Relaxed structures: GeSi3

In GeSi3, every Ge atom was replaced by C or Sn. Each began in the structure of GeSi3, and the atoms and the lattice relaxed within its symmetry.

GeSi3 (P-3m1), relaxed in PBEsol (VASP):
{"group": "P-3m1", "cell": {"a": 3.863, "c": 12.766}, "sites": [["Ge", "2d", "1/3", "2/3", 0.2191], ["Si", "2d", "1/3", "2/3", 0.0302], ["Si", "2d", "1/3", "2/3", 0.5306], ["Si", "2d", "1/3", "2/3", 0.7158]]}

GeSi3 (P-3m1), relaxed in LDA (GPAW):
{"group": "P-3m1", "cell": {"a": 3.843, "c": 12.703}, "sites": [["Ge", "2d", "1/3", "2/3", 0.2191], ["Si", "2d", "1/3", "2/3", 0.0301], ["Si", "2d", "1/3", "2/3", 0.5306], ["Si", "2d", "1/3", "2/3", 0.7156]]}

CSi3 (P-3m1), relaxed in PBEsol (VASP):
{"group": "P-3m1", "cell": {"a": 3.372, "c": 11.785}, "sites": [["C", "2d", "1/3", "2/3", 0.2083], ["Si", "2d", "1/3", "2/3", 0.0467], ["Si", "2d", "1/3", "2/3", 0.5471], ["Si", "2d", "1/3", "2/3", 0.7461]]}

SnSi3 (P-3m1), relaxed in PBEsol (VASP):
{"group": "P-3m1", "cell": {"a": 4.013, "c": 13.346}, "sites": [["Si", "2d", "1/3", "2/3", 0.0264], ["Si", "2d", "1/3", "2/3", 0.5272], ["Si", "2d", "1/3", "2/3", 0.7038], ["Sn", "2d", "1/3", "2/3", 0.2212]]}

SnSi3 (P-3m1), relaxed in LDA (GPAW):
{"group": "P-3m1", "cell": {"a": 3.986, "c": 13.252}, "sites": [["Si", "2d", "1/3", "2/3", 0.0265], ["Si", "2d", "1/3", "2/3", 0.5273], ["Si", "2d", "1/3", "2/3", 0.7042], ["Sn", "2d", "1/3", "2/3", 0.2211]]}

SnSi3 (P-3m1), held on the lattice of GeSi3, relaxed in PBEsol (VASP):
{"group": "P-3m1", "cell": {"a": 3.864, "c": 12.757}, "sites": [["Si", "2d", "1/3", "2/3", 0.0243], ["Si", "2d", "1/3", "2/3", 0.5255], ["Si", "2d", "1/3", "2/3", 0.7031], ["Sn", "2d", "1/3", "2/3", 0.2189]]}

SnSi3 (P-3m1), held on the lattice of GeSi3, relaxed in LDA (GPAW):
{"group": "P-3m1", "cell": {"a": 3.844, "c": 12.695}, "sites": [["Si", "2d", "1/3", "2/3", 0.0246], ["Si", "2d", "1/3", "2/3", 0.5257], ["Si", "2d", "1/3", "2/3", 0.7035], ["Sn", "2d", "1/3", "2/3", 0.219]]}
